Relaxed structures: CaMg5Ga2

Films of CaMg5Ga2 were cut with (010) or (100) faces. Each has the bulk's composition, and bare surfaces. Indices refer to the conventional cell of the ordered crystal (Immm). The in-plane lattice was held at the bulk's, and all atoms relaxed.

The (010) surface of CaMg5Ga2 (Immm), 12.6 Å film, relaxed in r2SCAN:
24
Lattice="4.1305 0 0 0 10.5518 0 0 0 24.6174" pbc="T T F"
Mg 2.065 1.735 6.647
Mg 2.065 8.817 6.647
Ga 0 2.864 8.049
Ga 0 7.687 8.049
Mg 0 0 8.058
Ca 2.065 5.276 8.243
Mg 2.065 1.621 9.682
Mg 2.065 8.931 9.682
Mg 0 3.63 10.742
Mg 0 6.922 10.742
Ca 0 0 12.309
Ga 2.065 2.452 12.309
Mg 2.065 5.276 12.309
Ga 2.065 8.099 12.309
Mg 0 3.63 13.875
Mg 0 6.922 13.875
Mg 2.065 1.621 14.936
Mg 2.065 8.931 14.936
Ca 2.065 5.276 16.374
Mg 0 0 16.559
Ga 0 2.864 16.568
Ga 0 7.687 16.568
Mg 2.065 1.735 17.971
Mg 2.065 8.817 17.971

The (010) surface of CaMg5Ga2 (Immm), 12.6 Å film, relaxed in PBEsol:
24
Lattice="4.0794 0 0 0 10.5204 0 0 0 24.6174" pbc="T T F"
Mg 2.04 1.708 6.608
Mg 2.04 8.812 6.608
Ga 0 2.87 8.038
Ga 0 7.65 8.038
Mg 0 0 8.068
Ca 2.04 5.26 8.25
Mg 2.04 1.599 9.689
Mg 2.04 8.922 9.689
Mg 0 3.633 10.728
Mg 0 6.887 10.728
Ca 0 0 12.309
Ga 2.04 2.437 12.309
Mg 2.04 5.26 12.309
Ga 2.04 8.084 12.309
Mg 0 3.633 13.89
Mg 0 6.887 13.89
Mg 2.04 1.599 14.928
Mg 2.04 8.922 14.928
Ca 2.04 5.26 16.367
Mg 0 0 16.55
Ga 0 2.87 16.58
Ga 0 7.65 16.58
Mg 2.04 1.708 18.01
Mg 2.04 8.812 18.01

The (100) surface of CaMg5Ga2 (Immm), 10.1 Å film, relaxed in r2SCAN:
40
Lattice="10.5518 0 0 0 8.3969 0 0 0 21.117" pbc="T T F"
Mg 5.276 0 6.412
Ga 2.532 0 6.6
Ga 8.02 0 6.6
Mg 1.592 2.539 6.555
Mg 8.959 2.539 6.555
Mg 1.592 5.858 6.555
Mg 8.959 5.858 6.555
Ca 5.276 4.198 6.809
Ca 0 0 8.48
Mg 0 4.198 8.511
Ga 2.807 4.198 8.461
Ga 7.745 4.198 8.461
Mg 3.698 1.602 8.565
Mg 6.854 1.602 8.565
Mg 3.698 6.795 8.565
Mg 6.854 6.795 8.565
Ga 2.442 0 10.559
Mg 5.276 0 10.559
Ga 8.11 0 10.559
Mg 1.599 2.624 10.559
Mg 8.953 2.624 10.559
Ca 5.276 4.198 10.559
Mg 1.599 5.773 10.559
Mg 8.953 5.773 10.559
Ca 0 0 12.637
Mg 3.698 1.602 12.553
Mg 6.854 1.602 12.553
Mg 0 4.198 12.606
Mg 3.698 6.795 12.553
Mg 6.854 6.795 12.553
Ga 2.807 4.198 12.656
Ga 7.745 4.198 12.656
Ca 5.276 4.198 14.308
Ga 2.532 0 14.517
Ga 8.02 0 14.517
Mg 1.592 2.539 14.562
Mg 8.959 2.539 14.562
Mg 1.592 5.858 14.562
Mg 8.959 5.858 14.562
Mg 5.276 0 14.705

The (100) surface of CaMg5Ga2 (Immm), 10.1 Å film, relaxed in PBEsol:
40
Lattice="10.5204 0 0 0 8.4167 0 0 0 21.117" pbc="T T F"
Mg 5.26 0 6.406
Ga 2.516 0 6.635
Ga 8.004 0 6.635
Mg 1.582 2.544 6.576
Mg 8.939 2.544 6.576
Mg 1.582 5.873 6.576
Mg 8.939 5.873 6.576
Ca 5.26 4.208 6.839
Ca 0 0 8.496
Mg 0 4.208 8.528
Ga 2.804 4.208 8.488
Ga 7.716 4.208 8.488
Mg 3.701 1.614 8.578
Mg 6.82 1.614 8.578
Mg 3.701 6.803 8.578
Mg 6.82 6.803 8.578
Ga 2.432 0 10.559
Mg 5.26 0 10.559
Ga 8.089 0 10.559
Mg 1.582 2.617 10.559
Mg 8.939 2.617 10.559
Ca 5.26 4.208 10.559
Mg 1.582 5.8 10.559
Mg 8.939 5.8 10.559
Mg 3.701 1.614 12.539
Mg 6.82 1.614 12.539
Mg 3.701 6.803 12.539
Mg 6.82 6.803 12.539
Ca 0 0 12.621
Mg 0 4.208 12.589
Ga 2.804 4.208 12.629
Ga 7.716 4.208 12.629
Ca 5.26 4.208 14.278
Ga 2.516 0 14.482
Ga 8.004 0 14.482
Mg 1.582 2.544 14.541
Mg 8.939 2.544 14.541
Mg 1.582 5.873 14.541
Mg 8.939 5.873 14.541
Mg 5.26 0 14.711
